Relaxed structures: Sn3Ge2SiN8

A uniaxial stress strained Sn3Ge2SiN8 along [100]. Positive strain is tensile. Indices refer to the conventional cell of the ordered crystal (Pm). The atoms and the rest of the lattice relaxed, so that the only stress is the imposed one.

Sn3Ge2SiN8 (Pm), relaxed in PBE (VASP):
{"group": "Pm", "cell": {"a": 8.271, "b": 3.252, "c": 8.306, "beta": 117.14}, "sites": [["Ge", "1a", 0.7538, 0, 0.597], ["Ge", "1b", 0.1548, 0.5, 0.7685], ["N", "1a", 0.0158, 0, 0.6888], ["N", "1a", 0.3718, 0, 0.3849], ["N", "1a", 0.6325, 0, 0.9418], ["N", "1a", 0.6837, 0, 0.3464], ["N", "1b", 0.2795, 0.5, 0.0179], ["N", "1b", 0.3391, 0.5, 0.6982], ["N", "1b", 0.694, 0.5, 0.6856], ["N", "1b", 0.9906, 0.5, 0.2488], ["Si", "1b", 0.5764, 0.5, 0.8207], ["Sn", "1a", 0.4133, 0, 0.1612], ["Sn", "1a", 0.8368, 0, 0.212], ["Sn", "1b", 0.2579, 0.5, 0.4281]]}

Sn3Ge2SiN8 (Pm), -1.5% uniaxial strain along [100], relaxed in PBE (VASP):
{"group": "Pm", "cell": {"a": 8.147, "b": 3.256, "c": 8.335, "beta": 116.69}, "sites": [["Ge", "1a", 0.749, 0, 0.5918], ["Ge", "1b", 0.1522, 0.5, 0.7704], ["N", "1a", 0.014, 0, 0.6889], ["N", "1a", 0.3751, 0, 0.3885], ["N", "1a", 0.6353, 0, 0.9415], ["N", "1a", 0.6835, 0, 0.3439], ["N", "1b", 0.2763, 0.5, 0.0184], ["N", "1b", 0.3395, 0.5, 0.7012], ["N", "1b", 0.6921, 0.5, 0.6824], ["N", "1b", 0.9945, 0.5, 0.2471], ["Si", "1b", 0.5786, 0.5, 0.8217], ["Sn", "1a", 0.4102, 0, 0.1609], ["Sn", "1a", 0.8388, 0, 0.2094], ["Sn", "1b", 0.2609, 0.5, 0.434]]}

Sn3Ge2SiN8 (Pm), -0.75% uniaxial strain along [100], relaxed in PBE (VASP):
{"group": "Pm", "cell": {"a": 8.209, "b": 3.254, "c": 8.318, "beta": 116.89}, "sites": [["Ge", "1a", 0.7516, 0, 0.5946], ["Ge", "1b", 0.1536, 0.5, 0.7696], ["N", "1a", 0.0149, 0, 0.6891], ["N", "1a", 0.3735, 0, 0.3867], ["N", "1a", 0.6336, 0, 0.9416], ["N", "1a", 0.6838, 0, 0.3453], ["N", "1b", 0.2781, 0.5, 0.0183], ["N", "1b", 0.3392, 0.5, 0.6996], ["N", "1b", 0.6931, 0.5, 0.6841], ["N", "1b", 0.9924, 0.5, 0.2474], ["Si", "1b", 0.5773, 0.5, 0.8211], ["Sn", "1a", 0.412, 0, 0.1611], ["Sn", "1a", 0.8378, 0, 0.2106], ["Sn", "1b", 0.2593, 0.5, 0.4309]]}

Sn3Ge2SiN8 (Pm), +0.75% uniaxial strain along [100], relaxed in PBE (VASP):
{"group": "Pm", "cell": {"a": 8.298, "b": 3.249, "c": 8.333, "beta": 117.41}, "sites": [["Ge", "1a", 0.5992, 0, 0.7559], ["Ge", "1b", 0.7674, 0.5, 0.1561], ["N", "1a", 0.3475, 0, 0.6836], ["N", "1a", 0.3831, 0, 0.37], ["N", "1a", 0.6886, 0, 0.0166], ["N", "1a", 0.9418, 0, 0.6317], ["N", "1b", 0.0175, 0.5, 0.281], ["N", "1b", 0.2504, 0.5, 0.9888], ["N", "1b", 0.6869, 0.5, 0.6949], ["N", "1b", 0.697, 0.5, 0.3391], ["Si", "1b", 0.8202, 0.5, 0.5758], ["Sn", "1a", 0.1614, 0, 0.4143], ["Sn", "1a", 0.2134, 0, 0.8357], ["Sn", "1b", 0.4256, 0.5, 0.2565]]}

Sn3Ge2SiN8 (Pm), +1.5% uniaxial strain along [100], relaxed in PBE (VASP):
{"group": "Pm", "cell": {"a": 8.293, "b": 3.248, "c": 8.395, "beta": 117.7}, "sites": [["Ge", "1a", 0.6013, 0, 0.758], ["Ge", "1b", 0.7662, 0.5, 0.1574], ["N", "1a", 0.3485, 0, 0.6833], ["N", "1a", 0.3813, 0, 0.3679], ["N", "1a", 0.6882, 0, 0.0174], ["N", "1a", 0.9417, 0, 0.6312], ["N", "1b", 0.017, 0.5, 0.2825], ["N", "1b", 0.2523, 0.5, 0.9871], ["N", "1b", 0.6881, 0.5, 0.6958], ["N", "1b", 0.6958, 0.5, 0.3392], ["Si", "1b", 0.8198, 0.5, 0.5754], ["Sn", "1a", 0.1618, 0, 0.4151], ["Sn", "1a", 0.2148, 0, 0.8347], ["Sn", "1b", 0.4232, 0.5, 0.2549]]}

Sn3Ge2SiN8 (Pm), +1.5% uniaxial strain along [100], other dimensions held, relaxed in PBE (VASP):
{"group": "Pm", "cell": {"a": 8.333, "b": 3.252, "c": 8.395, "beta": 117.49}, "sites": [["Ge", "1a", 0.6002, 0, 0.7586], ["Ge", "1b", 0.7679, 0.5, 0.1587], ["N", "1a", 0.348, 0, 0.6826], ["N", "1a", 0.3805, 0, 0.3649], ["N", "1a", 0.6896, 0, 0.0185], ["N", "1a", 0.9403, 0, 0.6329], ["N", "1b", 0.0173, 0.5, 0.2848], ["N", "1b", 0.2539, 0.5, 0.9863], ["N", "1b", 0.686, 0.5, 0.6953], ["N", "1b", 0.6964, 0.5, 0.3401], ["Si", "1b", 0.8189, 0.5, 0.5763], ["Sn", "1a", 0.1634, 0, 0.4141], ["Sn", "1a", 0.213, 0, 0.8331], ["Sn", "1b", 0.4247, 0.5, 0.2536]]}
